Relaxed structures: HgZnSSe

One point defect at a time was put into HgZnSSe: Se-on-S antisite (next to 1 Hg and 3 Zn); S vacancy (next to 3 Hg and 1 Zn); S-on-Se antisite (next to 3 Hg and 1 Zn). The perfect cell has 32 atoms. Its lattice was held, and the atoms relaxed.

HgZnSSe (Pm), relaxed in r2SCAN+D4:
{"group": "Pm", "cell": {"a": 6.639, "b": 4.036, "c": 7.133, "beta": 90.04}, "sites": [["Hg", "1a", 0.9951, 0, 0.147], ["Hg", "1b", 0.5097, 0.5, 0.3472], ["S", "1a", 0.6101, 0, 0.1452], ["S", "1b", 0.6344, 0.5, 0.6905], ["Se", "1a", 0.14, 0, 0.8081], ["Se", "1b", 0.1116, 0.5, 0.3559], ["Zn", "1a", 0.5132, 0, 0.8318], ["Zn", "1b", 0.9859, 0.5, 0.6743]]}

A neutral Se-on-S antisite (next to 1 Hg and 3 Zn) in HgZnSSe (Pm), 32-atom cell, relaxed in HSE06:
32
Lattice="-6.6876 0 -7.1486 6.6934 0 -7.1541 6.6905 -8.1628 -0.0028" pbc="T T T"
S 4.103 -4.057 -13.231
Hg -0.031 -0.004 -13.238
Hg 3.437 -6.122 -11.866
Se 0.758 -2.035 -11.772
Hg 3.399 -2.027 -11.833
Zn 6.611 -6.122 -9.488
Zn -0.093 -2.044 -9.483
S 4.248 -6.122 -9.397
S 4.24 -2.056 -9.389
S -2.45 -2.026 -9.386
Se 0.95 -4.069 -8.503
Se 7.596 -4.072 -8.496
Se 0.905 -0.01 -8.494
Zn 3.45 -8.156 -8.366
Zn 3.45 -4.088 -8.366
Zn 3.396 -0.078 -8.318
Hg -0.034 -4.078 -6.087
S 4.095 -4.074 -6.108
Hg 6.647 -4.079 -6.06
S -2.595 -0.008 -6.105
Hg -0.044 -0.003 -6.057
S 4.1 -0.025 -6.079
Hg 3.383 -6.122 -4.748
Hg 3.397 -2.054 -4.682
Se 0.738 -6.122 -4.637
Se 7.484 -6.122 -4.646
Se 0.755 -2.046 -4.621
Zn 6.694 -6.122 -2.343
Zn -0.096 -2.037 -2.331
Se 4.236 -6.122 -2.231
Se 0.947 -0.013 -1.352
Zn 3.393 -4.003 -1.166

A neutral Se-on-S antisite (next to 1 Hg and 3 Zn) in HgZnSSe (Pm), 32-atom cell, relaxed in PBEsol:
32
Lattice="-6.6212 0 -7.0854 6.6255 0 -7.0895 6.6234 -8.0629 -0.0021" pbc="T T T"
S 4.053 -4.005 -13.121
Hg -0.035 -0.005 -13.139
Hg 3.414 -6.047 -11.745
Se 0.744 -2.009 -11.656
Hg 3.37 -2.002 -11.71
Zn 6.539 -6.047 -9.396
Zn -0.099 -2.02 -9.393
S 4.208 -6.047 -9.297
S -2.423 -2.001 -9.287
S 4.2 -2.031 -9.289
Se 0.952 -4.018 -8.446
Se 7.528 -4.022 -8.436
Se 0.905 -0.01 -8.434
Zn 3.419 -8.056 -8.293
Zn 3.419 -4.038 -8.293
Zn 3.361 -0.08 -8.243
Hg -0.037 -4.027 -6.051
S 4.045 -4.022 -6.063
S -2.578 -0.009 -6.061
Hg 6.575 -4.03 -6.019
Hg -0.049 -0.002 -6.017
S 4.051 -0.026 -6.034
Hg 3.347 -6.047 -4.698
Se 0.72 -6.047 -4.585
Se 7.409 -6.047 -4.594
Se 0.742 -2.022 -4.568
Hg 3.367 -2.03 -4.622
Zn 6.623 -6.047 -2.32
Zn -0.101 -2.012 -2.306
Se 4.195 -6.047 -2.196
Se 0.949 -0.013 -1.359
Zn 3.359 -3.951 -1.155

A neutral Se-on-S antisite (next to 1 Hg and 3 Zn) in HgZnSSe (Pm), 32-atom cell, relaxed in r2SCAN:
32
Lattice="-6.6612 0 -7.1561 6.667 0 -7.1617 6.6641 -8.1096 -0.0028" pbc="T T T"
S 4.074 -4.026 -13.264
Hg -0.029 -0.004 -13.278
Hg 3.436 -6.082 -11.862
Se 0.741 -2.02 -11.768
Hg 3.387 -2.013 -11.822
Zn 6.586 -6.082 -9.493
Zn -0.092 -2.03 -9.491
S 4.241 -6.082 -9.388
S -2.431 -2.012 -9.377
S 4.233 -2.043 -9.379
Se 0.959 -4.042 -8.531
Se 7.577 -4.045 -8.519
Se 0.912 -0.01 -8.516
Zn 3.44 -8.102 -8.375
Zn 3.44 -4.062 -8.375
Zn 3.384 -0.079 -8.326
Hg -0.032 -4.051 -6.119
Hg 6.617 -4.053 -6.083
S 4.064 -4.047 -6.133
S -2.6 -0.008 -6.131
Hg -0.047 -0.001 -6.081
S 4.071 -0.028 -6.105
Hg 3.365 -6.082 -4.736
Hg 3.384 -2.042 -4.664
Se 0.717 -6.082 -4.625
Se 7.449 -6.082 -4.635
Se 0.738 -2.034 -4.609
Zn 6.669 -6.082 -2.348
Zn -0.094 -2.025 -2.332
Se 4.227 -6.082 -2.218
Se 0.956 -0.013 -1.372
Zn 3.381 -3.975 -1.167

A neutral S vacancy (next to 3 Hg and 1 Zn) in HgZnSSe (Pm), 32-atom cell, relaxed in HSE06:
31
Lattice="-6.6876 0 -7.1486 6.6934 0 -7.1541 6.6905 -8.1628 -0.0028" pbc="T T T"
S 4.125 -3.887 -13.242
Hg -0.079 0 -13.053
Hg 3.357 -5.966 -12.004
Se 0.977 -2.019 -11.748
Zn 6.695 -6.203 -9.458
S 4.284 -6.103 -9.5
S -2.406 -2.059 -9.497
Zn 0.004 -1.96 -9.455
S 4.23 -2.007 -9.341
Zn -3.386 0 -9.026
Se 0.934 -4.071 -8.476
Se 7.624 -4.091 -8.479
Zn 3.451 -4.069 -8.364
Zn 3.379 0 -8.283
Se 0.777 0 -8.187
S 4.123 -4.276 -6.091
Hg 0.006 -4.123 -6.019
Hg 6.696 -4.04 -6.022
S 4.094 0 -6.031
Hg -0.697 0 -5.705
Hg 3.63 -6.666 -4.87
Hg 3.354 -2.197 -4.852
Hg -3.061 -1.496 -4.867
Se 7.4 -6.16 -4.609
Se 0.974 -6.143 -4.597
Se 0.709 -2.003 -4.606
Zn 6.583 -6.117 -2.278
Zn -0.107 -2.046 -2.275
S 4.227 -6.156 -2.189
Se 0.938 0 -1.283
Zn 3.448 -4.094 -1.213

A neutral S vacancy (next to 3 Hg and 1 Zn) in HgZnSSe (Pm), 32-atom cell, relaxed in PBEsol:
31
Lattice="-6.6212 0 -7.0854 6.6255 0 -7.0895 6.6234 -8.0629 -0.0021" pbc="T T T"
S 4.069 -3.837 -13.134
Hg -0.081 0 -12.916
Hg 3.32 -5.902 -11.878
Se 0.981 -2.007 -11.62
Zn 6.623 -6.123 -9.369
S 4.25 -6.021 -9.401
S -2.373 -2.042 -9.399
Zn 0 -1.94 -9.367
S 4.181 -1.981 -9.262
Zn -3.344 0 -8.932
Se 0.929 -4.027 -8.412
Se 7.552 -4.036 -8.414
Zn 3.417 -4.014 -8.295
Zn 3.348 0 -8.22
Se 0.776 0 -8.113
S 4.067 -4.226 -6.046
Hg -0.007 -4.078 -5.97
Hg 6.617 -3.985 -5.972
S 4.046 0 -5.992
Hg -0.696 0 -5.702
Hg 3.612 -6.598 -4.855
Hg -3.011 -1.465 -4.853
Hg 3.318 -2.161 -4.79
Se 7.314 -6.091 -4.553
Se 0.69 -1.972 -4.551
Se 0.979 -6.056 -4.533
S 4.179 -6.082 -2.175
Zn 6.508 -6.053 -2.247
Zn -0.115 -2.01 -2.244
Se 0.933 0 -1.26
Zn 3.415 -4.049 -1.208

A neutral S vacancy (next to 3 Hg and 1 Zn) in HgZnSSe (Pm), 32-atom cell, relaxed in r2SCAN:
31
Lattice="-6.6612 0 -7.1561 6.667 0 -7.1617 6.6641 -8.1096 -0.0028" pbc="T T T"
S 4.099 -3.85 -13.282
Hg -0.109 0 -13.026
Hg 3.327 -5.91 -12.01
Se 0.979 -2.015 -11.726
Zn 6.664 -6.154 -9.457
S 4.278 -6.061 -9.494
S -2.387 -2.049 -9.491
Zn 0 -1.956 -9.454
S 4.218 -1.992 -9.347
Zn -3.366 0 -9.033
Se 0.939 -4.05 -8.491
Se 7.604 -4.059 -8.494
Zn 3.443 -4.034 -8.384
Zn 3.384 0 -8.303
Se 0.79 0 -8.209
S 4.096 -4.26 -6.123
S 4.051 0 -6.052
Hg 0.014 -4.102 -6.03
Hg 6.678 -4.008 -6.033
Hg -0.689 0 -5.773
Hg 3.621 -6.653 -4.938
Hg 3.324 -2.2 -4.852
Hg -3.044 -1.456 -4.935
Se 0.976 -6.095 -4.567
Se 7.353 -6.125 -4.582
Se 0.689 -1.985 -4.579
Zn 6.554 -6.093 -2.257
Zn -0.11 -2.017 -2.255
S 4.215 -6.117 -2.188
Se 0.952 0 -1.255
Zn 3.44 -4.076 -1.225

A neutral S-on-Se antisite (next to 3 Hg and 1 Zn) in HgZnSSe (Pm), 32-atom cell, relaxed in HSE06:
32
Lattice="-6.6876 0 -7.1486 6.6934 0 -7.1541 6.6905 -8.1628 -0.0028" pbc="T T T"
Hg 6.706 -8.11 -13.17
S 4.133 -4.093 -13.245
Hg 3.388 -6.122 -11.851
Hg 3.416 -2.061 -11.853
Se 0.764 -2.046 -11.775
Zn 6.64 -6.122 -9.578
Zn -0.081 -2.05 -9.472
S 4.265 -6.122 -9.409
S -2.448 -2.038 -9.385
S 4.242 -2.044 -9.388
Se 7.617 -8.156 -8.518
Se 0.921 -4.096 -8.479
Se 7.617 -4.088 -8.518
Zn 3.438 -8.152 -8.365
Zn 3.438 -4.092 -8.365
Zn 3.436 -0.004 -8.35
S 4.073 -8.154 -6.091
Hg 6.634 -8.161 -6.091
S 10.821 -8.151 -6.096
S 4.073 -4.091 -6.091
Hg 6.634 -4.083 -6.091
Hg 0.013 -4.134 -6.016
Hg 3.338 -6.122 -4.689
Hg 3.414 -2.021 -4.701
S 0.766 -6.122 -4.618
Se 7.436 -6.122 -4.632
Se 0.761 -2.036 -4.624
Zn 6.584 -6.122 -2.337
Zn -0.084 -2.031 -2.321
S 4.217 -6.122 -2.247
Se 7.609 -8.148 -1.33
Zn 3.433 -4.077 -1.198

A neutral S-on-Se antisite (next to 3 Hg and 1 Zn) in HgZnSSe (Pm), 32-atom cell, relaxed in PBEsol:
32
Lattice="-6.6212 0 -7.0854 6.6255 0 -7.0895 6.6234 -8.0629 -0.0021" pbc="T T T"
Hg 6.638 -8.007 -13.061
S 4.086 -4.043 -13.137
Hg 3.356 -6.047 -11.732
Se 0.75 -2.025 -11.659
Hg 3.388 -2.037 -11.732
Zn 6.567 -6.047 -9.491
Zn -0.087 -2.027 -9.383
S 4.226 -6.047 -9.311
S -2.421 -2.013 -9.287
S 4.202 -2.019 -9.289
Se 7.55 -8.056 -8.46
Se 7.55 -4.038 -8.46
Se 0.921 -4.047 -8.417
Zn 3.405 -8.052 -8.294
Zn 3.405 -4.043 -8.294
Zn 3.404 -0.004 -8.277
Hg 6.56 -8.06 -6.054
S 10.707 -8.051 -6.052
Hg 6.56 -4.035 -6.054
S 4.021 -8.054 -6.047
Hg 0.012 -4.087 -5.971
S 4.021 -4.04 -6.047
S 0.756 -6.047 -4.563
Hg 3.307 -6.047 -4.633
Se 7.354 -6.047 -4.578
Se 0.747 -2.007 -4.572
Hg 3.386 -1.994 -4.645
Zn 6.511 -6.047 -2.31
Zn -0.089 -2.005 -2.295
S 4.177 -6.047 -2.212
Se 7.542 -8.048 -1.332
Zn 3.401 -4.027 -1.189

A neutral S-on-Se antisite (next to 3 Hg and 1 Zn) in HgZnSSe (Pm), 32-atom cell, relaxed in r2SCAN:
32
Lattice="-6.6612 0 -7.1561 6.667 0 -7.1617 6.6641 -8.1096 -0.0028" pbc="T T T"
S 4.106 -4.067 -13.28
Hg 6.685 -8.054 -13.201
Hg 3.373 -6.082 -11.846
Hg 3.406 -2.052 -11.847
Se 0.748 -2.035 -11.771
Zn 6.612 -6.082 -9.585
Zn -0.081 -2.037 -9.48
S 4.257 -6.082 -9.402
S -2.43 -2.024 -9.377
S 4.234 -2.031 -9.38
Se 7.599 -8.103 -8.544
Se 0.928 -4.069 -8.502
Se 7.599 -4.062 -8.544
Zn 3.427 -8.098 -8.375
Zn 3.427 -4.066 -8.375
Zn 3.426 -0.005 -8.36
S 4.041 -8.101 -6.117
Hg 6.605 -8.108 -6.121
S 10.767 -8.097 -6.124
S 4.041 -4.064 -6.117
Hg 6.605 -4.056 -6.121
Hg 0.018 -4.111 -6.039
Hg 3.329 -6.082 -4.674
Hg 3.403 -2.003 -4.688
S 0.752 -6.082 -4.6
Se 7.391 -6.082 -4.62
Se 0.745 -2.02 -4.612
Zn 6.559 -6.082 -2.337
Zn -0.084 -2.018 -2.321
S 4.21 -6.082 -2.231
Se 7.589 -8.095 -1.346
Zn 3.423 -4.05 -1.201

A neutral S-on-Se antisite (next to 3 Hg and 1 Zn) in HgZnSSe (Pm), 32-atom cell, relaxed in r2SCAN+D4:
32
Lattice="-6.6361 0 -7.1311 6.641 0 -7.1358 6.6386 -8.0724 -0.0024" pbc="T T T"
Hg 6.658 -8.015 -13.158
S 4.089 -4.049 -13.232
Hg 3.359 -6.054 -11.798
Hg 3.395 -2.043 -11.798
Se 0.744 -2.026 -11.73
Zn 6.585 -6.054 -9.551
S 4.24 -6.054 -9.366
Zn -0.082 -2.028 -9.447
S -2.421 -2.014 -9.341
S 4.218 -2.022 -9.343
Se 7.572 -8.065 -8.516
Se 0.926 -4.05 -8.475
Se 7.572 -4.043 -8.516
Zn 3.414 -8.061 -8.345
Zn 3.414 -4.048 -8.345
Zn 3.413 -0.005 -8.329
S 4.021 -8.064 -6.094
S 10.725 -8.06 -6.101
S 4.021 -4.045 -6.094
Hg 6.576 -4.037 -6.105
Hg -0.063 0.001 -6.102
Hg 0.017 -4.094 -6.022
Hg 3.318 -6.054 -4.65
Hg 3.392 -1.993 -4.665
S 0.75 -6.054 -4.583
Se 7.361 -6.054 -4.605
Se 0.741 -2.01 -4.597
Zn 6.533 -6.054 -2.329
Zn -0.084 -2.009 -2.314
S 4.194 -6.054 -2.22
Se 7.563 -8.058 -1.344
Zn 3.41 -4.031 -1.196
